Relaxed structures: Ge7SSe5Te

In Ge7SSe5Te, one Se atom in 15 (site 4 of 5) was replaced by P, Cl or As. All runs used one cell of 42 atoms, in which the atoms and the lattice relaxed.

Ge7SSe5Te (Cm), relaxed in r2SCAN (doubtful: it relaxed to a cell whose proportions differ from the given one's by over 8%):
{"group": "Cm", "cell": {"a": 6.817, "b": 3.936, "c": 25.089, "beta": 95.23}, "sites": [["Ge", "2a", 0.0682, 0.5, 0.7047], ["Ge", "2a", 0.1431, 0, 0.4292], ["Ge", "2a", 0.2105, 0.5, 0.1313], ["Ge", "2a", 0.2824, 0, 0.847], ["Ge", "2a", 0.3543, 0.5, 0.5632], ["Ge", "2a", 0.4242, 0, 0.2725], ["Ge", "2a", 0.4965, 0.5, 0.9892], ["S", "2a", 0.0054, 0.5, 0.5166], ["Se", "2a", 0.0732, 0, 0.2198], ["Se", "2a", 0.1454, 0.5, 0.9361], ["Se", "2a", 0.2171, 0, 0.6516], ["Se", "2a", 0.3594, 0, 0.0783], ["Se", "2a", 0.4313, 0.5, 0.7939], ["Te", "2a", 0.2889, 0.5, 0.3667]]}

P substituting for Se (site 4 of 5) in Ge7SSe5Te (Cm), 1 in 15, relaxed in PBEsol:
42
Lattice="-5.8755 3.3621 -0.011 0.0261 6.7694 0.011 -2.0359 -1.1754 -22.8173" pbc="T T T"
Se -2.011 1.093 -21.131
Se -3.952 4.472 -21.131
Se -5.909 7.843 -21.131
Ge -6.06 3.255 -19.645
Ge -2.014 3.454 -19.638
Ge -3.865 6.66 -19.638
P -1.987 5.607 -17.981
Se -3.958 2.218 -17.949
Se -5.907 5.595 -17.949
Ge -2.019 0.955 -16.611
Ge -3.844 4.535 -16.612
Ge -6.032 7.905 -16.611
Te -5.905 3.345 -14.544
Te -1.986 3.35 -14.532
Te -3.941 6.737 -14.532
Ge -3.966 2.215 -12.895
Ge -5.914 5.589 -12.895
Ge -1.982 5.61 -12.909
S -1.979 1.117 -11.169
S -3.945 4.476 -11.167
S -5.871 7.859 -11.169
Ge -5.921 3.336 -9.901
Ge -1.999 3.345 -9.893
Ge -3.953 6.728 -9.893
Se -3.928 2.232 -8.069
Se -5.88 5.613 -8.069
Se -1.956 5.625 -8.054
Ge -1.991 1.096 -6.622
Ge -3.944 4.477 -6.623
Ge -5.896 7.859 -6.622
Se -5.875 3.362 -4.813
Se -1.951 3.375 -4.8
Se -3.902 6.754 -4.8
Ge -3.937 2.227 -3.352
Ge -5.89 5.608 -3.352
Ge -1.964 5.62 -3.34
Se -1.955 1.129 -1.555
Se -3.891 4.508 -1.556
Se -5.849 7.874 -1.555
Ge -1.96 3.373 -0.1
Ge -3.908 6.748 -0.1
Ge 0.013 6.762 -0.022

P substituting for Se (site 4 of 5) in Ge7SSe5Te (Cm), 1 in 15, relaxed in r2SCAN (doubtful: it relaxed to a cell whose proportions differ from the given one's by over 8%):
42
Lattice="-5.84 3.3636 0.0004 0.007 6.7394 -0.0004 -1.9434 -1.122 -25.3928" pbc="T T T"
Se -1.939 1.125 -23.406
Se -3.882 4.494 -23.405
Se -5.828 7.861 -23.406
Ge -5.898 3.33 -22.059
Ge -1.932 3.456 -22.057
Ge -3.806 6.701 -22.057
P -1.939 5.616 -19.977
Se -3.889 2.244 -19.872
Se -5.834 5.613 -19.872
Ge -1.942 0.976 -18.651
Ge -3.755 4.568 -18.651
Ge -5.959 7.933 -18.651
Te -5.841 3.363 -16.072
Te -1.945 3.368 -16.074
Te -3.889 6.734 -16.074
Ge -3.893 2.243 -14.526
Ge -5.837 5.61 -14.526
Ge -1.941 5.614 -14.52
S -1.95 1.12 -12.222
S -3.895 4.487 -12.222
S -5.838 7.854 -12.222
Ge -5.842 3.363 -11.042
Ge -1.946 3.366 -11.043
Ge -3.891 6.735 -11.043
Se -3.894 2.242 -8.799
Se -5.839 5.61 -8.799
Se -1.943 5.614 -8.8
Ge -1.946 1.122 -7.457
Ge -3.89 4.489 -7.456
Ge -5.834 7.857 -7.457
Se -5.839 3.364 -5.196
Se -1.944 3.368 -5.198
Se -3.888 6.736 -5.198
Ge -3.889 2.244 -3.854
Ge -5.834 5.613 -3.854
Ge -1.939 5.616 -3.855
Se -1.945 1.123 -1.603
Se -3.888 4.491 -1.603
Se -5.833 7.857 -1.603
Ge -1.939 3.371 -0.267
Ge -3.883 6.738 -0.267
Ge -5.835 3.366 -0.241

Cl substituting for Se (site 4 of 5) in Ge7SSe5Te (Cm), 1 in 15, relaxed in PBEsol:
42
Lattice="-5.9037 3.4652 0.0191 -0.0491 6.8454 -0.0191 -1.8338 -1.0587 -22.9943" pbc="T T T"
Se -1.874 1.224 -21.322
Se -3.867 4.641 -21.314
Se -5.829 8.076 -21.322
Ge -1.884 3.436 -19.919
Ge -5.761 3.548 -19.893
Ge -3.92 6.961 -19.919
Se -3.858 2.363 -18.004
Se -5.835 5.788 -18.004
Cl -1.93 5.76 -18.025
Ge -1.879 1.338 -16.517
Ge -3.971 4.581 -16.518
Ge -5.733 8.014 -16.517
Te -5.838 3.503 -14.583
Te -1.916 3.485 -14.6
Te -3.893 6.909 -14.6
Ge -3.86 2.354 -12.894
Ge -5.844 5.791 -12.894
Ge -1.915 5.768 -12.848
S -1.914 1.162 -11.266
S -3.891 4.627 -11.257
S -5.903 8.072 -11.266
Ge -5.828 3.509 -9.928
Ge -1.911 3.494 -9.948
Ge -3.882 6.908 -9.948
Se -3.898 2.332 -8.152
Se -1.969 5.737 -8.181
Se -5.883 5.769 -8.152
Ge -1.914 1.193 -6.704
Ge -3.9 4.622 -6.708
Ge -5.877 8.056 -6.704
Se -1.969 3.443 -4.899
Se -5.885 3.476 -4.88
Se -3.956 6.884 -4.899
Ge -1.971 5.736 -3.472
Ge -3.91 2.324 -3.448
Ge -5.895 5.762 -3.448
Se -1.971 1.151 -1.612
Se -3.959 4.588 -1.613
Se -5.942 8.028 -1.612
Ge -1.987 3.438 -0.186
Ge -5.903 3.466 -0.208
Ge -3.969 6.871 -0.186

Cl substituting for Se (site 4 of 5) in Ge7SSe5Te (Cm), 1 in 15, relaxed in r2SCAN:
42
Lattice="-5.9491 3.5188 0.0331 -0.0728 6.9115 -0.0331 -1.7669 -1.0201 -24.7863" pbc="T T T"
Se -1.844 1.254 -22.912
Se -3.889 4.708 -22.871
Se -5.858 8.207 -22.912
Ge -1.857 3.522 -21.594
Ge -3.901 7.061 -21.594
Ge -5.812 3.598 -21.55
Cl -2.096 5.744 -19.255
Se -3.756 2.426 -19.218
Se -5.798 5.965 -19.218
Ge -3.878 4.714 -17.941
Ge -1.775 1.543 -17.787
Ge -5.573 8.121 -17.787
Te -1.868 3.565 -15.75
Te -3.868 7.03 -15.75
Te -5.827 3.589 -15.551
Ge -3.776 2.412 -14.153
Ge -5.822 5.954 -14.153
Ge -1.781 5.925 -13.799
S -1.832 0.987 -12.081
S -6.083 8.35 -12.081
S -3.857 4.727 -11.962
Ge -5.88 3.559 -10.765
Ge -1.914 3.784 -10.789
Ge -3.702 6.881 -10.789
Se -2.019 5.788 -8.806
Se -3.906 2.374 -8.615
Se -5.919 5.86 -8.615
Ge -1.921 1.293 -7.313
Ge -3.944 4.676 -7.328
Ge -5.862 8.12 -7.313
Se -2.005 3.449 -5.191
Se -4.038 6.969 -5.191
Se -5.936 3.526 -5.148
Ge -2.001 5.798 -3.897
Ge -3.959 2.351 -3.821
Ge -5.966 5.826 -3.821
Se -2.017 1.15 -1.658
Se -4.028 4.628 -1.65
Se -6.035 8.108 -1.658
Ge -5.974 3.505 -0.324
Ge -2.036 3.463 -0.344
Ge -4.041 6.935 -0.344

As substituting for Se (site 4 of 5) in Ge7SSe5Te (Cm), 1 in 15, relaxed in PBEsol:
42
Lattice="-5.8714 3.3722 -0.0034 0.0153 6.7709 0.0034 -1.9836 -1.1452 -23.103" pbc="T T T"
Se -1.971 1.115 -21.413
Se -3.916 4.501 -21.412
Se -5.876 7.879 -21.413
Ge -5.966 3.318 -19.973
Ge -1.968 3.452 -19.971
Ge -3.851 6.713 -19.971
As -1.953 5.635 -18.192
Se -3.921 2.246 -18.141
Se -5.872 5.624 -18.141
Ge -1.968 1.055 -16.792
Ge -3.856 4.536 -16.793
Ge -5.927 7.911 -16.792
Te -5.885 3.364 -14.667
Te -1.964 3.372 -14.665
Te -3.917 6.756 -14.665
Ge -3.926 2.242 -13.044
Ge -5.877 5.622 -13.044
Ge -1.956 5.633 -13.048
S -1.969 1.115 -11.265
S -3.924 4.496 -11.261
S -5.875 7.881 -11.265
Ge -5.888 3.363 -10.012
Ge -1.969 3.37 -10.012
Ge -3.922 6.753 -10.012
Se -3.924 2.241 -8.137
Se -5.877 5.625 -8.137
Se -1.959 5.631 -8.134
Ge -1.971 1.113 -6.72
Ge -3.926 4.495 -6.718
Ge -5.877 7.88 -6.72
Se -5.875 3.37 -4.855
Se -1.956 3.378 -4.849
Se -3.909 6.76 -4.849
Ge -3.923 2.242 -3.427
Ge -5.876 5.625 -3.427
Ge -1.957 5.632 -3.424
Se -1.957 1.127 -1.575
Se -3.905 4.508 -1.577
Se -5.859 7.884 -1.575
Ge -1.955 3.381 -0.158
Ge -3.906 6.759 -0.158
Ge -5.876 3.37 -0.108

As substituting for Se (site 4 of 5) in Ge7SSe5Te (Cm), 1 in 15, relaxed in r2SCAN (doubtful: it relaxed to a cell whose proportions differ from the given one's by over 8%):
42
Lattice="-5.8483 3.3692 0.0013 0.0064 6.7494 -0.0013 -1.9432 -1.1219 -25.4651" pbc="T T T"
Se -1.939 1.12 -23.509
Se -3.877 4.507 -23.509
Se -5.842 7.88 -23.509
Ge -5.9 3.339 -22.165
Ge -1.932 3.46 -22.166
Ge -3.812 6.716 -22.166
As -1.933 5.63 -20.036
Se -3.887 2.253 -19.895
Se -5.834 5.626 -19.895
Ge -1.935 1.052 -18.654
Ge -3.811 4.545 -18.651
Ge -5.899 7.917 -18.654
Te -5.849 3.369 -16.075
Te -1.947 3.373 -16.077
Te -3.895 6.746 -16.077
Ge -3.897 2.248 -14.531
Ge -5.844 5.62 -14.531
Ge -1.943 5.624 -14.527
S -1.954 1.116 -12.239
S -3.898 4.495 -12.239
S -5.853 7.868 -12.239
Ge -5.853 3.366 -11.061
Ge -1.95 3.373 -11.063
Ge -3.896 6.743 -11.063
Se -3.902 2.244 -8.821
Se -5.849 5.617 -8.821
Se -1.948 5.621 -8.827
Ge -1.95 1.123 -7.484
Ge -3.897 4.496 -7.484
Ge -5.844 7.869 -7.484
Se -5.848 3.369 -5.223
Se -1.948 3.372 -5.226
Se -3.895 6.745 -5.226
Ge -3.896 2.247 -3.886
Ge -5.844 5.621 -3.886
Ge -1.943 5.624 -3.888
Se -1.95 1.125 -1.634
Se -3.893 4.498 -1.633
Se -5.842 7.867 -1.634
Ge -5.843 3.372 -0.274
Ge -1.942 3.376 -0.303
Ge -3.889 6.749 -0.303
